Relaxed structures: Ti2NbRu6Al3

One point defect at a time was put into Ti2NbRu6Al3: Al-on-Ti antisite; Al-on-Ru antisite (next to 4 Al, 1 Nb and 3 Ti); Nb-on-Ru antisite (next to 4 Al, 3 Nb and 1 Ti). The perfect cell has 36 atoms. Its lattice was held, and the atoms relaxed.

Ti2NbRu6Al3 (P-3m1), relaxed in PBEsol:
{"group": "P-3m1", "cell": {"a": 4.284, "c": 10.497}, "sites": [["Al", "1a", 0, 0, 0], ["Al", "2d", "1/3", "2/3", 0.6706], ["Nb", "1b", 0, 0, 0.5], ["Ru", "2c", 0, 0, 0.2487], ["Ru", "2d", "1/3", "2/3", 0.4158], ["Ru", "2d", "1/3", "2/3", 0.9172], ["Ti", "2d", "1/3", "2/3", 0.1636]]}

A neutral Al-on-Ti antisite in Ti2NbRu6Al3 (P-3m1), 36-atom cell, relaxed in r2SCAN:
{"group": "P31m", "cell": {"a": 7.454, "c": 10.544}, "sites": [["Al", "1a", 0, 0, 0.166], ["Al", "1a", 0, 0, 0.6718], ["Al", "2b", "1/3", "2/3", 0.6705], ["Al", "3c", 0, 0.3374, 0.9992], ["Al", "3c", 0, 0.6634, 0.3298], ["Nb", "3c", 0, 0.3323, 0.4996], ["Ru", "1a", 0, 0, 0.4131], ["Ru", "1a", 0, 0, 0.9209], ["Ru", "2b", "1/3", "2/3", 0.4159], ["Ru", "2b", "1/3", "2/3", 0.9168], ["Ru", "3c", 0, 0.3309, 0.2478], ["Ru", "3c", 0, 0.334, 0.751], ["Ru", "3c", 0, 0.6662, 0.5839], ["Ru", "3c", 0, 0.6701, 0.0838], ["Ti", "2b", "1/3", "2/3", 0.1635], ["Ti", "3c", 0, 0.6672, 0.8366]]}

A neutral Al-on-Ti antisite in Ti2NbRu6Al3 (P-3m1), 36-atom cell, relaxed in PBEsol:
{"group": "P31m", "cell": {"a": 7.42, "c": 10.497}, "sites": [["Al", "1a", 0, 0, 0.1655], ["Al", "1a", 0, 0, 0.6714], ["Al", "2b", "1/3", "2/3", 0.6703], ["Al", "3c", 0, 0.3369, 0.9994], ["Al", "3c", 0, 0.6634, 0.3299], ["Nb", "3c", 0, 0.3323, 0.4995], ["Ru", "1a", 0, 0, 0.4132], ["Ru", "1a", 0, 0, 0.9202], ["Ru", "2b", "1/3", "2/3", 0.4161], ["Ru", "2b", "1/3", "2/3", 0.9166], ["Ru", "3c", 0, 0.331, 0.248], ["Ru", "3c", 0, 0.334, 0.751], ["Ru", "3c", 0, 0.6662, 0.5841], ["Ru", "3c", 0, 0.6697, 0.0837], ["Ti", "2b", "1/3", "2/3", 0.1633], ["Ti", "3c", 0, 0.6672, 0.8368]]}

A neutral Al-on-Ru antisite (next to 4 Al, 1 Nb and 3 Ti) in Ti2NbRu6Al3 (P-3m1), 36-atom cell, relaxed in r2SCAN:
{"group": "P31m", "cell": {"a": 7.454, "c": 10.544}, "sites": [["Al", "1a", 0, 0, 0.2457], ["Al", "1a", 0, 0, 0.991], ["Al", "2b", "1/3", "2/3", 0.9989], ["Al", "3c", 0, 0.3433, 0.3326], ["Al", "3c", 0, 0.6642, 0.6716], ["Nb", "1a", 0, 0, 0.5073], ["Nb", "2b", "1/3", "2/3", 0.5013], ["Ru", "1a", 0, 0, 0.7494], ["Ru", "2b", "1/3", "2/3", 0.2495], ["Ru", "2b", "1/3", "2/3", 0.7512], ["Ru", "3c", 0, 0.3255, 0.086], ["Ru", "3c", 0, 0.3337, 0.5835], ["Ru", "3c", 0, 0.6664, 0.9181], ["Ru", "3c", 0, 0.6738, 0.4129], ["Ti", "3c", 0, 0.3342, 0.8358], ["Ti", "3c", 0, 0.6515, 0.1611]]}

A neutral Al-on-Ru antisite (next to 4 Al, 1 Nb and 3 Ti) in Ti2NbRu6Al3 (P-3m1), 36-atom cell, relaxed in PBEsol:
{"group": "P31m", "cell": {"a": 7.42, "c": 10.497}, "sites": [["Al", "1a", 0, 0, 0.245], ["Al", "1a", 0, 0, 0.9915], ["Al", "2b", "1/3", "2/3", 0.9992], ["Al", "3c", 0, 0.3427, 0.3327], ["Al", "3c", 0, 0.6643, 0.6712], ["Nb", "1a", 0, 0, 0.5066], ["Nb", "2b", "1/3", "2/3", 0.5014], ["Ru", "1a", 0, 0, 0.7494], ["Ru", "2b", "1/3", "2/3", 0.2495], ["Ru", "2b", "1/3", "2/3", 0.7512], ["Ru", "3c", 0, 0.326, 0.0859], ["Ru", "3c", 0, 0.3335, 0.5838], ["Ru", "3c", 0, 0.6665, 0.9179], ["Ru", "3c", 0, 0.6735, 0.4131], ["Ti", "3c", 0, 0.3342, 0.836], ["Ti", "3c", 0, 0.6524, 0.1611]]}

A neutral Nb-on-Ru antisite (next to 4 Al, 3 Nb and 1 Ti) in Ti2NbRu6Al3 (P-3m1), 36-atom cell, relaxed in r2SCAN:
{"group": "P31m", "cell": {"a": 7.454, "c": 10.544}, "sites": [["Al", "1a", 0, 0, 0.3297], ["Al", "2b", "1/3", "2/3", 0.3256], ["Al", "3c", 0, 0.352, 0.6734], ["Al", "3c", 0, 0.6636, 0.9996], ["Nb", "1a", 0, 0, 0.6039], ["Nb", "3c", 0, 0.6601, 0.4935], ["Ru", "1a", 0, 0, 0.0854], ["Ru", "2b", "1/3", "2/3", 0.0815], ["Ru", "2b", "1/3", "2/3", 0.5829], ["Ru", "3c", 0, 0.3319, 0.4167], ["Ru", "3c", 0, 0.3347, 0.9172], ["Ru", "3c", 0, 0.6673, 0.247], ["Ru", "3c", 0, 0.6806, 0.7458], ["Ti", "1a", 0, 0, 0.8583], ["Ti", "2b", "1/3", "2/3", 0.8369], ["Ti", "3c", 0, 0.3351, 0.1632]]}

A neutral Nb-on-Ru antisite (next to 4 Al, 3 Nb and 1 Ti) in Ti2NbRu6Al3 (P-3m1), 36-atom cell, relaxed in PBEsol:
{"group": "P31m", "cell": {"a": 7.42, "c": 10.497}, "sites": [["Al", "1a", 0, 0, 0.3292], ["Al", "2b", "1/3", "2/3", 0.3261], ["Al", "3c", 0, 0.3502, 0.6734], ["Al", "3c", 0, 0.6642, 0.9995], ["Nb", "1a", 0, 0, 0.6007], ["Nb", "3c", 0, 0.6608, 0.4943], ["Ru", "1a", 0, 0, 0.0848], ["Ru", "2b", "1/3", "2/3", 0.0816], ["Ru", "2b", "1/3", "2/3", 0.5831], ["Ru", "3c", 0, 0.3322, 0.4166], ["Ru", "3c", 0, 0.3347, 0.9174], ["Ru", "3c", 0, 0.6672, 0.247], ["Ru", "3c", 0, 0.6792, 0.7465], ["Ti", "1a", 0, 0, 0.8558], ["Ti", "2b", "1/3", "2/3", 0.8368], ["Ti", "3c", 0, 0.3349, 0.1633]]}
